Relaxed structures: SnBiSbTe4

One point defect at a time was put into a sheet of SnBiSbTe4: Sn vacancy (site 2 of 2); Sn-on-Sb antisite; Te-on-Sb antisite. The perfect cell has 28 atoms. Its lattice was held, and the atoms relaxed.

A sheet of SnBiSbTe4, relaxed in r2SCAN:
28
Lattice="4.3873 7.6157 0 -8.7746 0 0 0 0 24.3549" pbc="T T F"
Te -2.194 3.888 6.587
Te 2.194 3.888 6.587
Te -4.387 7.546 6.623
Te 0 7.546 6.623
Bi -4.387 2.554 8.274
Bi 0 2.554 8.274
Sb -2.194 6.331 8.259
Sb 2.194 6.331 8.259
Te -6.581 1.264 10.308
Te -2.194 1.264 10.308
Te -4.387 5.086 10.296
Te 0 5.086 10.296
Sn -4.387 0 12.177
Sn 0 0 12.177
Sn -2.194 3.808 12.177
Sn 2.194 3.808 12.177
Te -2.194 6.352 14.047
Te 2.194 6.352 14.047
Te -4.387 2.53 14.059
Te 0 2.53 14.059
Sb -6.581 1.284 16.096
Sb -2.194 1.284 16.096
Bi -4.387 5.062 16.081
Bi 0 5.062 16.081
Te -4.387 0.07 17.732
Te 0 0.07 17.732
Te -6.581 3.728 17.768
Te -2.194 3.728 17.768

A neutral Sn vacancy (site 2 of 2) in a sheet of SnBiSbTe4, 28-atom cell, relaxed in r2SCAN:
27
Lattice="4.3873 7.6157 0 -8.7746 0 0 0 0 24.3549" pbc="T T F"
Te 2.194 3.967 6.651
Te -2.194 4.009 6.764
Te -4.38 7.583 6.756
Te -0.008 7.583 6.756
Bi -4.393 2.597 8.293
Bi 0.006 2.597 8.293
Sb 2.194 6.424 8.337
Sb -2.194 6.395 8.673
Te -2.194 1.283 10.373
Te -4.396 5.112 10.387
Te 0.008 5.112 10.387
Te -6.581 1.352 10.477
Sn -4.387 0 12.177
Sn 0 0 12.177
Sn -2.194 3.808 12.177
Te 2.194 6.264 13.878
Te -4.396 2.504 13.968
Te 0.008 2.504 13.968
Te -2.194 6.333 13.982
Sb -2.194 1.22 15.682
Sb -6.581 1.192 16.018
Bi -4.393 5.018 16.062
Bi 0.006 5.018 16.062
Te -4.38 0.032 17.599
Te -0.008 0.032 17.599
Te -2.194 3.607 17.59
Te -6.581 3.649 17.704

A neutral Sn vacancy (site 2 of 2) in a sheet of SnBiSbTe4, 28-atom cell, relaxed in PBEsol:
27
Lattice="4.3303 7.5179 0 -8.6606 0 0 0 0 24.3549" pbc="T T F"
Te 2.165 3.907 6.702
Te -2.165 3.997 6.828
Te -4.269 7.435 6.835
Te -0.062 7.435 6.835
Bi -4.342 2.548 8.35
Bi 0.011 2.548 8.35
Sb 2.165 6.303 8.431
Sb -2.165 6.312 8.735
Te -2.165 1.262 10.38
Te -4.396 5.011 10.432
Te 0.066 5.011 10.432
Te -6.495 1.382 10.509
Sn -4.33 0 12.177
Sn 0 0 12.177
Sn -2.165 3.759 12.177
Te 2.165 6.136 13.846
Te -4.396 2.507 13.923
Te 0.066 2.507 13.923
Te -2.165 6.256 13.975
Sb -2.165 1.206 15.619
Sb -6.495 1.214 15.924
Bi -4.342 4.97 16.005
Bi 0.011 4.97 16.005
Te -4.269 0.083 17.52
Te -0.062 0.083 17.52
Te -2.165 3.521 17.527
Te -6.495 3.611 17.653

A neutral Sn-on-Sb antisite in a sheet of SnBiSbTe4, 28-atom cell, spin-polarized, relaxed in r2SCAN:
28
Lattice="4.3873 7.6157 0 -8.7746 0 0 0 0 24.3549" pbc="T T F"
Te -2.194 3.893 6.593
Te 2.194 3.898 6.592
Te -4.391 7.544 6.631
Te 0.003 7.544 6.631
Bi -4.389 2.554 8.277
Bi 0.002 2.554 8.277
Sb -2.194 6.334 8.275
Sb 2.194 6.334 8.28
Te -6.581 1.265 10.302
Te -2.194 1.268 10.31
Te -4.387 5.088 10.298
Te 0 5.088 10.298
Sn -4.389 0.001 12.183
Sn 0.001 0.001 12.183
Sn -6.581 3.805 12.194
Sn -2.194 3.81 12.182
Te -4.381 2.538 14.035
Te -0.007 2.538 14.035
Te -2.194 6.344 14.028
Te 2.194 6.35 14.038
Sn -6.581 1.279 16.026
Sb -2.194 1.265 16.134
Bi -4.4 5.061 16.102
Bi 0.013 5.061 16.102
Te -4.382 0.063 17.717
Te -0.006 0.063 17.717
Te -6.581 3.734 17.75
Te -2.194 3.728 17.779

A neutral Sn-on-Sb antisite in a sheet of SnBiSbTe4, 28-atom cell, spin-polarized, relaxed in PBEsol:
28
Lattice="4.3303 7.5179 0 -8.6606 0 0 0 0 24.3549" pbc="T T F"
Te 2.165 3.847 6.625
Te -2.165 3.854 6.636
Te -4.322 7.444 6.675
Te -0.009 7.444 6.675
Bi -4.336 2.518 8.307
Bi 0.006 2.518 8.307
Sb -2.165 6.266 8.343
Sb 2.165 6.26 8.338
Te -6.495 1.245 10.324
Te -2.165 1.236 10.322
Te -4.341 5.031 10.314
Te 0.01 5.031 10.314
Sn -4.328 0 12.187
Sn -0.002 0 12.187
Sn -2.165 3.763 12.166
Sn 2.165 3.759 12.192
Te -4.318 2.503 14.026
Te -0.012 2.503 14.026
Te -2.165 6.258 14.019
Te 2.165 6.27 14.029
Sb -2.165 1.248 16.049
Sn -6.495 1.256 15.978
Bi -4.338 4.998 16.07
Bi 0.008 4.998 16.07
Te -4.322 0.072 17.667
Te -0.008 0.072 17.667
Te -6.495 3.672 17.714
Te -2.165 3.666 17.739

A neutral Te-on-Sb antisite in a sheet of SnBiSbTe4, 28-atom cell, spin-polarized, relaxed in r2SCAN:
28
Lattice="4.3873 7.6157 0 -8.7746 0 0 0 0 24.3549" pbc="T T F"
Te -2.194 3.905 6.544
Te 2.194 3.929 6.573
Te -4.39 7.572 6.6
Te 0.003 7.572 6.6
Bi -4.398 2.564 8.212
Bi 0.011 2.564 8.212
Sb -2.194 6.368 8.183
Sb 2.194 6.338 8.353
Te -6.581 1.284 10.276
Te -2.194 1.287 10.306
Te -4.393 5.114 10.26
Te 0.006 5.114 10.26
Sn 2.194 3.842 12.081
Sn 0.015 7.611 12.09
Sn 4.372 7.611 12.09
Sn -2.194 3.8 12.373
Te -4.421 2.543 14.024
Te 0.033 2.543 14.024
Te 2.194 6.378 13.995
Te -2.194 6.375 14.107
Sb -2.194 1.322 15.942
Bi -4.39 5.032 15.988
Bi 0.002 5.032 15.988
Te -6.581 1.175 16.696
Te -2.194 3.751 17.696
Te -6.581 3.731 17.837
Te 0.432 7.555 17.828
Te 3.955 7.555 17.828

A neutral Te-on-Sb antisite in a sheet of SnBiSbTe4, 28-atom cell, spin-polarized, relaxed in PBEsol:
28
Lattice="4.3303 7.5179 0 -8.6606 0 0 0 0 24.3549" pbc="T T F"
Te -2.165 3.855 6.619
Te 2.165 3.885 6.621
Te -4.341 7.456 6.674
Te 0.01 7.456 6.674
Bi -4.336 2.534 8.279
Bi 0.006 2.534 8.279
Sb -2.165 6.281 8.297
Sb 2.165 6.263 8.378
Te -6.495 1.25 10.311
Te -2.165 1.28 10.331
Te -4.317 5.034 10.31
Te -0.013 5.034 10.31
Sn -4.324 0.007 12.132
Sn -0.006 0.007 12.132
Sn 2.165 3.786 12.1
Sn -2.165 3.754 12.289
Te -4.372 2.491 14.027
Te 0.042 2.491 14.027
Te 2.165 6.28 13.991
Te -2.165 6.323 14.092
Sb -2.165 1.301 15.873
Bi -4.338 4.978 15.98
Bi 0.007 4.978 15.98
Te -6.495 1.178 16.377
Te -2.165 3.67 17.67
Te 0.332 7.49 17.728
Te 3.998 7.49 17.728
Te -6.495 3.682 17.758
